Relaxed structures: In3AsSb2

Films of In3AsSb2 with (010) faces were cut to different thicknesses. Each has the bulk's composition, and bare surfaces. Indices refer to the conventional cell of the ordered crystal (Imm2). On the cubic axes of the simpler crystal in which As and Sb aren't told apart, (010) is of the type {110}. The in-plane lattice was held at the bulk's, and all atoms relaxed.

The (010) surface of In3AsSb2 (Imm2), 6.8 Å film, relaxed in PBEsol (GPAW):
6
Lattice="6.3429 0 0 0 4.4998 0 0 0 17.4892" pbc="T T F"
Sb 4.717 2.25 6.209
In 6.163 0 7.009
As 1.823 0 8.745
In 3.375 2.25 8.745
In 6.163 0 10.48
Sb 4.717 2.25 11.28

The (010) surface of In3AsSb2 (Imm2), 13.5 Å film, relaxed in PBEsol (GPAW):
12
Lattice="6.3429 0 0 0 4.4998 0 0 0 24.2574" pbc="T T F"
Sb 4.678 2.25 6.216
In 6.022 0 7.166
In 3.179 2.25 8.616
As 1.719 0 8.795
Sb 4.839 2.25 10.919
In 0.178 0 10.962
Sb 1.668 0 13.338
In 3.35 2.25 13.295
As 4.891 2.25 15.462
In 0.007 0 15.641
In 2.85 2.25 17.091
Sb 1.506 0 18.042

The (010) surface of In3AsSb2 (Imm2), 20.3 Å film, relaxed in PBEsol (GPAW):
18
Lattice="6.3429 0 0 0 4.4998 0 0 0 31.0256" pbc="T T F"
Sb 4.638 2.25 6.229
In 5.992 0 7.161
In 3.156 2.25 8.642
As 1.692 0 8.784
In 0.136 0 10.932
Sb 4.799 2.25 10.958
Sb 1.649 0 13.293
In 3.31 2.25 13.349
In 6.272 0 15.513
As 4.827 2.25 15.513
Sb 1.649 0 17.733
In 3.31 2.25 17.677
In 0.136 0 20.093
Sb 4.799 2.25 20.068
As 1.692 0 22.242
In 3.156 2.25 22.383
In 5.992 0 23.865
Sb 4.638 2.25 24.796
